Relaxed structures: Cd4Hg3SeTe6

In Cd4Hg3SeTe6, one Te atom in 12 (site 3 of 6) was replaced by As or Sb. All runs used one cell of 28 atoms, in which the atoms and the lattice relaxed.

Cd4Hg3SeTe6 (P1), relaxed in r2SCAN (our DFT code):
28
Lattice="0 -9.2223 -0.0001 10.0051 -2.3056 0.0094 -4.2028 -4.6111 10.4419" pbc="T T T"
Te 5.219 -9.223 1.111
Te 5.219 -4.612 1.111
Hg 3.593 -6.918 1.41
Hg 3.593 -2.307 1.41
Te -1.02 -9.222 2.559
Te -1.02 -4.61 2.559
Hg 7.376 -9.222 2.969
Hg 7.376 -4.611 2.969
Te 2.592 -11.527 4.083
Te 2.592 -6.916 4.083
Cd 1.012 -9.222 4.531
Cd 1.012 -4.611 4.531
Te 6.361 -9.222 5.622
Te 6.361 -4.611 5.622
Cd 4.75 -11.528 5.905
Cd 4.75 -6.917 5.905
Te -0.021 -9.222 7.168
Te -0.02 -4.611 7.168
Cd -1.613 -11.528 7.613
Cd -1.613 -6.917 7.613
Te 3.76 -11.528 8.566
Te 3.76 -6.916 8.566
Cd 2.168 -13.833 8.971
Cd 2.168 -9.222 8.971
Se -2.64 -11.528 10.072
Se -2.64 -6.917 10.072
Hg -4.08 -13.834 10.4
Hg -4.08 -9.223 10.4

Cd4Hg3SeTe6 (P1), relaxed in r2SCAN+SOC (our DFT code):
28
Lattice="0.0001 -9.2073 0.0003 9.9966 -2.3019 0.0113 -4.1974 -4.6039 10.4241" pbc="T T T"
Te 5.211 -9.208 1.116
Te 5.211 -4.604 1.115
Hg 3.592 -6.907 1.408
Hg 3.592 -2.304 1.408
Te 8.968 -11.508 2.559
Te 8.968 -6.905 2.559
Hg 7.367 -9.207 2.96
Hg 7.367 -4.603 2.96
Te 2.59 -11.508 4.07
Te 2.59 -6.905 4.07
Cd 1.004 -9.207 4.519
Cd 1.004 -4.603 4.519
Te 6.362 -9.207 5.606
Te 6.362 -4.604 5.606
Cd 4.746 -11.509 5.893
Cd 4.746 -6.906 5.892
Te -0.017 -9.207 7.159
Te -0.017 -4.604 7.158
Cd -1.613 -11.509 7.607
Cd -1.613 -6.906 7.606
Te 3.77 -11.509 8.558
Te 3.77 -6.905 8.558
Cd 2.173 -13.811 8.961
Cd 2.173 -9.207 8.961
Se -2.637 -11.51 10.066
Se -2.637 -6.906 10.066
Hg -4.067 -13.812 10.387
Hg -4.068 -9.209 10.387

Cd4Hg3SeTe6 (P1), relaxed in PBEsol+D3(BJ) (SIESTA):
28
Lattice="0.0008 -8.9697 0.002 9.7401 -2.2433 0.0096 -4.0912 -4.4868 10.195" pbc="T T T"
Te 5.117 -8.97 1.084
Te 5.116 -4.485 1.083
Hg 3.543 -6.727 1.369
Hg 3.542 -2.242 1.368
Te -0.975 -8.971 2.491
Te -0.975 -4.486 2.49
Hg 7.214 -8.972 2.91
Hg 7.213 -4.487 2.909
Te 2.509 -11.211 3.959
Te 2.508 -6.726 3.958
Cd 0.969 -8.968 4.464
Cd 0.969 -4.483 4.463
Te 6.196 -8.972 5.481
Te 6.196 -4.487 5.48
Cd 4.601 -11.214 5.74
Cd 4.6 -6.73 5.739
Te -0.055 -8.973 7.019
Te -0.055 -4.488 7.018
Cd -1.614 -11.216 7.474
Cd -1.615 -6.731 7.473
Te 3.673 -11.214 8.347
Te 3.672 -6.729 8.346
Cd 2.109 -13.456 8.733
Cd 2.109 -8.971 8.732
Se -2.577 -11.214 9.886
Se -2.578 -6.729 9.885
Hg -3.967 -8.972 10.132
Hg -3.967 -4.488 10.131

As substituting for Te (site 3 of 6) in Cd4Hg3SeTe6 (P1), 1 in 12, relaxed in r2SCAN (our DFT code):
28
Lattice="0.0044 -9.1202 -0.0155 9.9863 -2.2848 0.0072 -4.1906 -4.5405 10.38" pbc="T T T"
Te 5.249 -9.116 1.085
Te 5.232 -4.556 1.079
Hg 3.572 -6.845 1.366
Hg 3.586 -2.27 1.414
Te -0.977 -9.121 2.476
Te -1.013 -4.551 2.526
Hg 7.383 -9.153 2.965
Hg 7.358 -4.532 2.964
Te 2.609 -11.393 4.066
Te 2.635 -6.824 4.06
Cd 1.004 -9.093 4.484
Cd 0.99 -4.566 4.508
Te 6.357 -9.097 5.6
Te 6.357 -4.575 5.611
Cd 4.754 -11.398 5.908
Cd 4.683 -6.84 6.035
Te 0.022 -9.108 7.133
Te 0.019 -4.543 7.157
Cd -1.599 -11.382 7.589
Cd -1.598 -6.831 7.585
As 3.678 -6.822 8.435
Te 3.747 -11.384 8.547
Cd 2.276 -13.805 8.895
Cd 2.272 -8.967 8.888
Se -2.657 -11.423 10.021
Se -2.634 -6.782 10.033
Hg 5.627 -6.856 10.059
Hg -4.006 -9.093 10.289

As substituting for Te (site 3 of 6) in Cd4Hg3SeTe6 (P1), 1 in 12, relaxed in PBEsol (our DFT code):
28
Lattice="0.0047 -9.0284 -0.0169 9.8867 -2.2623 0.0041 -4.1512 -4.4929 10.2782" pbc="T T T"
Te 5.198 -9.025 1.064
Te 5.183 -4.51 1.061
Hg 3.542 -6.776 1.356
Hg 3.55 -2.25 1.394
Te -0.966 -9.028 2.453
Te -1.002 -4.506 2.502
Hg 7.304 -9.059 2.929
Hg 7.283 -4.489 2.93
Te 2.582 -11.277 4.019
Te 2.609 -6.755 4.019
Cd 0.993 -9.002 4.442
Cd 0.982 -4.518 4.464
Te 6.288 -9.005 5.539
Te 6.289 -4.531 5.55
Cd 4.703 -11.284 5.847
Cd 4.634 -6.771 5.974
Te 0.02 -9.015 7.064
Te 0.014 -4.496 7.085
Cd -1.588 -11.266 7.506
Cd -1.587 -6.763 7.503
As 3.654 -6.752 8.362
Te 3.699 -11.27 8.456
Cd 2.248 -13.668 8.799
Cd 2.247 -8.875 8.796
Se -2.632 -11.303 9.922
Se -2.615 -6.711 9.931
Hg 5.599 -6.773 9.985
Hg -3.982 -8.999 10.189

As substituting for Te (site 3 of 6) in Cd4Hg3SeTe6 (P1), 1 in 12, relaxed in r2SCAN+SOC (our DFT code):
28
Lattice="0.0054 -9.1133 -0.0153 9.9676 -2.2842 0.008 -4.1813 -4.5368 10.364" pbc="T T T"
Te 5.231 -9.109 1.084
Te 5.218 -4.554 1.082
Hg 3.564 -6.839 1.37
Hg 3.579 -2.272 1.412
Te -0.989 -9.111 2.469
Te 8.946 -6.832 2.524
Hg 7.362 -9.143 2.949
Hg 7.343 -4.532 2.953
Te 2.604 -11.384 4.053
Te 2.631 -6.819 4.052
Cd 0.996 -9.087 4.474
Cd 0.984 -4.563 4.497
Te 6.349 -9.089 5.583
Te 6.349 -4.573 5.595
Cd 4.749 -11.39 5.894
Cd 4.677 -6.834 6.03
Te 0.026 -9.102 7.126
Te 0.022 -4.539 7.148
Cd -1.595 -11.373 7.583
Cd -1.593 -6.828 7.576
As 3.689 -6.817 8.436
Te 3.748 -11.375 8.536
Cd 2.282 -13.799 8.882
Cd 2.278 -8.954 8.878
Se -2.652 -11.412 10.015
Se -2.63 -6.781 10.025
Hg 5.636 -6.853 10.054
Hg -3.997 -9.088 10.274

As substituting for Te (site 3 of 6) in Cd4Hg3SeTe6 (P1), 1 in 12, relaxed in HSE06 (our DFT code):
28
Lattice="0.0055 -9.1411 0.0017 9.9831 -2.2913 0.0055 -4.1948 -4.57 10.3864" pbc="T T T"
Te 5.233 -9.143 1.086
Te 5.225 -4.57 1.082
Hg 3.575 -6.861 1.39
Hg 3.581 -2.283 1.413
Te -1.004 -9.142 2.508
Te 8.955 -6.86 2.538
Hg 7.361 -9.167 2.962
Hg 7.352 -4.556 2.963
Te 2.606 -11.432 4.075
Te 2.633 -6.852 4.072
Cd 1.009 -9.128 4.491
Cd 0.992 -4.588 4.504
Te 6.347 -9.128 5.6
Te 6.351 -4.594 5.605
Cd 4.755 -11.433 5.92
Cd 4.689 -6.861 6.052
Te 0.022 -9.14 7.141
Te 0.012 -4.57 7.153
Cd -1.593 -11.419 7.602
Cd -1.6 -6.863 7.587
As 3.7 -6.857 8.469
Te 3.742 -11.429 8.559
Cd 2.274 -13.858 8.904
Cd 2.272 -9.001 8.902
Se -2.654 -11.455 10.041
Se -2.643 -6.829 10.04
Hg 5.648 -6.881 10.116
Hg -4.022 -9.135 10.313

As substituting for Te (site 3 of 6) in Cd4Hg3SeTe6 (P1), 1 in 12, relaxed in PBEsol+D3(BJ) (SIESTA):
28
Lattice="0.0073 -8.8712 -0.0215 9.7161 -2.2257 0.0109 -4.0696 -4.4079 10.1241" pbc="T T T"
Te 5.137 -8.88 1.036
Te 5.109 -4.418 1.033
Hg 3.539 -6.664 1.316
Hg 3.507 -2.205 1.422
Te -0.918 -8.877 2.394
Te -0.951 -4.425 2.436
Hg 7.222 -8.897 2.866
Hg 7.187 -4.427 2.863
Te 2.562 -6.632 3.926
Te 2.528 -11.079 3.981
Cd 0.958 -8.83 4.414
Cd 0.942 -4.449 4.442
Te 6.192 -8.847 5.427
Te 6.184 -4.47 5.436
Cd 4.629 -11.095 5.773
Cd 4.518 -6.668 5.872
Te -0.013 -8.862 6.985
Te -0.016 -4.41 7.013
Cd -1.623 -11.072 7.417
Cd -1.602 -6.641 7.413
Te 3.59 -11.054 8.324
As 3.677 -6.618 8.257
Cd 2.224 -13.465 8.63
Cd 2.213 -8.646 8.631
Se -2.584 -11.087 9.822
Se -2.552 -6.597 9.832
Hg 5.607 -6.655 9.854
Hg -3.938 -8.829 9.966

Sb substituting for Te (site 3 of 6) in Cd4Hg3SeTe6 (P1), 1 in 12, relaxed in r2SCAN (our DFT code):
28
Lattice="0.0091 -9.2013 -0.0277 10.0157 -2.3102 0.0148 -4.1889 -4.5651 10.4077" pbc="T T T"
Te 5.244 -9.172 1.123
Te 5.254 -4.602 1.122
Hg 3.579 -6.883 1.382
Hg 3.63 -2.295 1.424
Te -0.954 -9.202 2.488
Te -1.009 -4.593 2.545
Hg 7.443 -9.251 2.942
Hg 7.431 -4.572 2.967
Te 2.622 -11.485 4.067
Te 2.617 -6.874 4.067
Cd 1.029 -9.179 4.502
Cd 1.01 -4.583 4.531
Te 6.409 -9.21 5.592
Te 6.366 -4.601 5.603
Cd 4.772 -11.494 5.903
Cd 4.775 -6.928 5.901
Te -0.012 -9.197 7.135
Te -0.021 -4.556 7.168
Cd -1.636 -11.475 7.581
Cd -1.588 -6.884 7.601
Sb 3.69 -6.872 8.461
Te 3.793 -11.478 8.564
Cd 2.198 -13.805 8.941
Cd 2.194 -9.164 8.926
Se -2.628 -11.471 10.044
Se -2.591 -6.851 10.066
Hg 5.787 -6.892 10.149
Hg -4.006 -9.14 10.349

Sb substituting for Te (site 3 of 6) in Cd4Hg3SeTe6 (P1), 1 in 12, relaxed in PBEsol (our DFT code):
28
Lattice="0.0098 -9.1078 -0.0317 9.9129 -2.2876 0.0136 -4.1455 -4.5135 10.3024" pbc="T T T"
Te 5.195 -9.08 1.103
Te 5.204 -4.555 1.102
Hg 3.549 -6.814 1.365
Hg 3.593 -2.272 1.405
Te -0.943 -9.109 2.464
Te -0.995 -4.545 2.519
Hg 7.365 -9.151 2.91
Hg 7.348 -4.531 2.934
Te 2.596 -11.364 4.017
Te 2.591 -6.801 4.02
Cd 1.02 -9.081 4.456
Cd 1.004 -4.533 4.485
Te 6.342 -9.114 5.531
Te 6.297 -4.554 5.544
Cd 4.721 -11.376 5.84
Cd 4.72 -6.858 5.84
Te -0.012 -9.1 7.061
Te -0.02 -4.506 7.093
Cd -1.622 -11.356 7.494
Cd -1.574 -6.809 7.518
Sb 3.665 -6.797 8.381
Te 3.75 -11.358 8.472
Cd 2.175 -13.662 8.841
Cd 2.173 -9.063 8.827
Se -2.602 -11.352 9.939
Se -2.569 -6.776 9.963
Hg 5.746 -6.815 10.08
Hg -3.971 -9.046 10.239

Sb substituting for Te (site 3 of 6) in Cd4Hg3SeTe6 (P1), 1 in 12, relaxed in r2SCAN+SOC (our DFT code):
28
Lattice="0.0072 -9.1611 -0.0172 10.0225 -2.2981 0.0073 -4.2034 -4.5579 10.4081" pbc="T T T"
Te 5.242 -9.136 1.126
Te 5.25 -4.591 1.127
Hg 3.569 -6.86 1.389
Hg 3.631 -2.29 1.428
Te -0.967 -9.16 2.493
Te -1.02 -4.575 2.537
Hg 7.432 -9.206 2.939
Hg 7.429 -4.55 2.953
Te 2.617 -11.441 4.067
Te 2.612 -6.854 4.059
Cd 1.011 -9.146 4.511
Cd 0.996 -4.572 4.524
Te 6.41 -9.165 5.582
Te 6.376 -4.578 5.581
Cd 4.768 -11.443 5.901
Cd 4.764 -6.887 5.903
Te -0.014 -9.165 7.147
Te -0.025 -4.545 7.163
Cd -1.65 -11.432 7.594
Cd -1.603 -6.862 7.608
Sb 3.705 -6.85 8.464
Te 3.795 -11.436 8.566
Cd 2.189 -13.756 8.947
Cd 2.191 -9.121 8.941
Se -2.645 -11.439 10.056
Se -2.601 -6.839 10.077
Hg 5.793 -6.889 10.157
Hg -4.018 -9.12 10.355

Sb substituting for Te (site 3 of 6) in Cd4Hg3SeTe6 (P1), 1 in 12, relaxed in PBEsol+D3(BJ) (SIESTA):
28
Lattice="0.0138 -8.9457 -0.0422 9.7401 -2.2514 0.0261 -4.0546 -4.4189 10.142" pbc="T T T"
Te 5.145 -8.916 1.074
Te 5.146 -4.456 1.073
Hg 3.554 -6.688 1.352
Hg 3.565 -2.219 1.402
Te -0.887 -8.95 2.394
Te -0.939 -4.455 2.468
Hg 7.287 -8.983 2.84
Hg 7.253 -4.458 2.885
Te 2.544 -11.137 3.944
Te 2.542 -6.662 3.941
Cd 0.985 -8.891 4.425
Cd 0.981 -4.434 4.468
Te 6.278 -8.998 5.422
Te 6.166 -4.513 5.432
Cd 4.628 -11.197 5.74
Cd 4.628 -6.818 5.732
Te -0.049 -8.949 6.974
Te -0.062 -4.398 7.011
Cd -1.687 -11.146 7.396
Cd -1.566 -6.68 7.439
Te 3.694 -11.137 8.336
Sb 3.668 -6.65 8.259
Cd 2.147 -8.857 8.642
Cd 2.142 -13.421 8.653
Se -2.533 -11.121 9.846
Hg 5.73 -6.668 9.933
Se -2.506 -6.63 9.86
Hg -3.895 -8.861 10.037
